Computed properties of NaAgInGaTe4 (I-4)

This crystal was derived from NaAgIn2Te4 (I-42m) by replacing 50% of the In by Ga in an ordered pattern.

PBEsol: plane-wave DFT (GPAW), gave the structure
HSE06: hybrid DFT (VASP), relaxed for itself
PET-OMat-S+D3(BJ): machine-learned potential, relaxed for itself

Computing times, on virtual CPUs of a shared Intel Xeon server
Method | k-points | One run
PBEsol (GPAW) | 6×6×6 | 2.4 min on 4 CPUs
r2SCAN (VASP) | 6×6×6 | not given
LMBJ (VASP) | 6×6×6 | not given
PBEsol0 (VASP) | 3×3×3 | not given
HSE06 (VASP) | 3×3×3 | not given
PET-OMat-S+D3(BJ) | n/a | under 1 s on 1 CPU
One run is the wall time to compute the 8-atom cell from scratch, at fixed geometry with those k-points, plus any analysis of its bands, orbitals and charges, which differs between methods. Semilocal runs correct the energies, forces and stresses of HSE06 (VASP) for a coarse k-mesh, and a single run's time leaves them out.

Spin-orbit coupling is left out of the properties listed below, though the crystal holds Te. The HSE06 k-mesh is coarse, which can put its gap about 0.1 eV off.

The crystal is tetragonal (I-4). Its primitive cell in fractional coordinates:
a, b, c = 8.139, 8.139, 8.139 Å; α, β, γ = 135.04°, 135.04°, 65.46°
Na 0 0 0
Ag 0.5 0.5 0
Ga 0.25 0.75 0.5
In 0.75 0.25 0.5
Te 0.1432 0.6163 0.0245
Te 0.3837 0.4083 0.527
Te 0.5917 0.1187 0.9755
Te 0.8813 0.8568 0.473

Na has 4 Te at 2.95 Å; In has 4 Te at 2.82 Å; Ga has 4 Te at 2.64 Å.

Band gap (eV): PBEsol gives 0.19, HSE06 gives 1.00
Formation energy (eV/atom): PBEsol gives −0.334, HSE06 gives −0.523, PET-OMat-S+D3(BJ) gives −0.326
Volume per atom (Å³): PBEsol gives 33.15, HSE06 gives 34.20, PET-OMat-S+D3(BJ) gives 33.49
Bulk modulus (GPa): PBEsol gives 36, PET-OMat-S+D3(BJ) gives 34

The PBEsol gap is so narrow that the bands may be crossed or inverted. The hybrid PBEsol0 in the program VASP disagrees on the band gap, giving 1.52 eV.

At 0 K, PBEsol finds no imaginary vibration at the zone centre.